Relaxed structures: ZrNbCAs

Biaxial strain was applied to ZrNbCAs in the (10-10) plane. Positive strain is tensile. Indices refer to the conventional cell of the ordered crystal (P-3m1). The atoms and the rest of the lattice relaxed, so that the only stress is the imposed one.

ZrNbCAs (P-3m1), relaxed in r2SCAN (VASP):
{"group": "P-3m1", "cell": {"a": 3.407, "c": 24.412}, "sites": [["As", "2d", "1/3", "2/3", 0.1303], ["As", "2d", "1/3", "2/3", 0.6199], ["C", "1a", 0, 0, 0], ["C", "1b", 0, 0, 0.5], ["C", "2c", 0, 0, 0.2593], ["Nb", "2d", "1/3", "2/3", 0.3064], ["Nb", "2d", "1/3", "2/3", 0.4544], ["Zr", "2d", "1/3", "2/3", 0.7916], ["Zr", "2d", "1/3", "2/3", 0.9477]]}

ZrNbCAs (P-3m1), relaxed in PBEsol (VASP):
{"group": "P-3m1", "cell": {"a": 3.352, "c": 24.57}, "sites": [["As", "2d", "1/3", "2/3", 0.1307], ["As", "2d", "1/3", "2/3", 0.6195], ["C", "1a", 0, 0, 0], ["C", "1b", 0, 0, 0.5], ["C", "2c", 0, 0, 0.2603], ["Nb", "2d", "1/3", "2/3", 0.3066], ["Nb", "2d", "1/3", "2/3", 0.4546], ["Zr", "2d", "1/3", "2/3", 0.7904], ["Zr", "2d", "1/3", "2/3", 0.9485]]}

ZrNbCAs (P-3m1), -1.2% biaxial strain in the (10-10) plane, relaxed in r2SCAN (VASP):
{"group": "C2/m", "cell": {"a": 5.959, "b": 3.366, "c": 24.118, "beta": 90.02}, "sites": [["As", "4i", 0.1636, 0.5, 0.8698], ["As", "4i", 0.1641, 0.5, 0.3801], ["C", "2a", 0, 0, 0], ["C", "2c", 0, 0, 0.5], ["C", "4i", 0.0003, 0, 0.7408], ["Nb", "4i", 0.1664, 0.5, 0.5458], ["Nb", "4i", 0.1668, 0.5, 0.6935], ["Zr", "4i", 0.1667, 0.5, 0.0525], ["Zr", "4i", 0.1669, 0.5, 0.2082]]}

ZrNbCAs (P-3m1), -1.2% biaxial strain in the (10-10) plane, relaxed in PBEsol (VASP):
{"group": "C2/m", "cell": {"a": 5.878, "b": 3.312, "c": 24.266, "beta": 90.03}, "sites": [["As", "4i", 0.1629, 0.5, 0.8694], ["As", "4i", 0.1631, 0.5, 0.3804], ["C", "2a", 0, 0, 0], ["C", "2c", 0, 0, 0.5], ["C", "4i", 0.0002, 0, 0.74], ["Nb", "4i", 0.1668, 0.5, 0.5456], ["Nb", "4i", 0.1669, 0.5, 0.6934], ["Zr", "4i", 0.1669, 0.5, 0.2093], ["Zr", "4i", 0.167, 0.5, 0.0517]]}

ZrNbCAs (P-3m1), +1.2% biaxial strain in the (10-10) plane, relaxed in r2SCAN (VASP):
{"group": "C2/m", "cell": {"a": 5.844, "b": 3.448, "c": 24.704, "beta": 90.02}, "sites": [["As", "4i", 0.1692, 0.5, 0.6197], ["As", "4i", 0.1696, 0.5, 0.1304], ["C", "2a", 0, 0, 0], ["C", "2c", 0, 0, 0.5], ["C", "4i", 0.0003, 0, 0.7404], ["Nb", "4i", 0.1667, 0.5, 0.3063], ["Nb", "4i", 0.1668, 0.5, 0.4546], ["Zr", "4i", 0.1664, 0.5, 0.7912], ["Zr", "4i", 0.1665, 0.5, 0.948]]}

ZrNbCAs (P-3m1), +1.2% biaxial strain in the (10-10) plane, relaxed in PBEsol (VASP):
{"group": "C2/m", "cell": {"a": 5.736, "b": 3.393, "c": 24.856, "beta": 90.03}, "sites": [["As", "4i", 0.1701, 0.5, 0.6192], ["As", "4i", 0.1709, 0.5, 0.1309], ["C", "2a", 0, 0, 0], ["C", "2c", 0, 0, 0.5], ["C", "4i", 0.0002, 0, 0.7392], ["Nb", "4i", 0.1662, 0.5, 0.4549], ["Nb", "4i", 0.1664, 0.5, 0.3068], ["Zr", "4i", 0.1663, 0.5, 0.9489], ["Zr", "4i", 0.1663, 0.5, 0.7896]]}

ZrNbCAs (P-3m1), +2.4% biaxial strain in the (10-10) plane, relaxed in r2SCAN (VASP):
{"group": "C2/m", "cell": {"a": 5.784, "b": 3.489, "c": 24.996, "beta": 90.05}, "sites": [["As", "4i", 0.1718, 0.5, 0.6195], ["As", "4i", 0.1726, 0.5, 0.1306], ["C", "2a", 0, 0, 0], ["C", "2c", 0, 0, 0.5], ["C", "4i", 0.0008, 0, 0.7399], ["Nb", "4i", 0.1666, 0.5, 0.455], ["Nb", "4i", 0.1666, 0.5, 0.3064], ["Zr", "4i", 0.1663, 0.5, 0.9484], ["Zr", "4i", 0.1663, 0.5, 0.7904]]}

ZrNbCAs (P-3m1), +2.4% biaxial strain in the (10-10) plane, relaxed in PBEsol (VASP):
{"group": "C2/m", "cell": {"a": 5.681, "b": 3.433, "c": 25.151, "beta": 90.06}, "sites": [["As", "4i", 0.1731, 0.5, 0.6191], ["As", "4i", 0.1748, 0.5, 0.131], ["C", "2a", 0, 0, 0], ["C", "2c", 0, 0, 0.5], ["C", "4i", 0.0002, 0, 0.7387], ["Nb", "4i", 0.1656, 0.5, 0.4553], ["Nb", "4i", 0.1661, 0.5, 0.3069], ["Zr", "4i", 0.1657, 0.5, 0.7889], ["Zr", "4i", 0.1658, 0.5, 0.9492]]}

ZrNbCAs (P-3m1), +2.4% biaxial strain in the (10-10) plane, other dimensions held, relaxed in r2SCAN (VASP):
{"group": "C2/m", "cell": {"a": 5.901, "b": 3.489, "c": 24.996, "beta": 90.0}, "sites": [["As", "4i", 0.169, 0.5, 0.6196], ["As", "4i", 0.1693, 0.5, 0.1305], ["C", "2a", 0, 0, 0], ["C", "2c", 0, 0, 0.5], ["C", "4i", 0.0004, 0, 0.7401], ["Nb", "4i", 0.167, 0.5, 0.3062], ["Nb", "4i", 0.1671, 0.5, 0.455], ["Zr", "4i", 0.1665, 0.5, 0.7906], ["Zr", "4i", 0.1669, 0.5, 0.9482]]}

ZrNbCAs (P-3m1), +2.4% biaxial strain in the (10-10) plane, other dimensions held, relaxed in PBEsol (VASP):
{"group": "C2/m", "cell": {"a": 5.807, "b": 3.433, "c": 25.151, "beta": 90.0}, "sites": [["As", "4i", 0.1696, 0.5, 0.619], ["As", "4i", 0.1706, 0.5, 0.1311], ["C", "2a", 0, 0, 0], ["C", "2c", 0, 0, 0.5], ["C", "4i", 0.0002, 0, 0.7387], ["Nb", "4i", 0.1664, 0.5, 0.4554], ["Nb", "4i", 0.1667, 0.5, 0.3067], ["Zr", "4i", 0.1665, 0.5, 0.7888], ["Zr", "4i", 0.1666, 0.5, 0.9492]]}
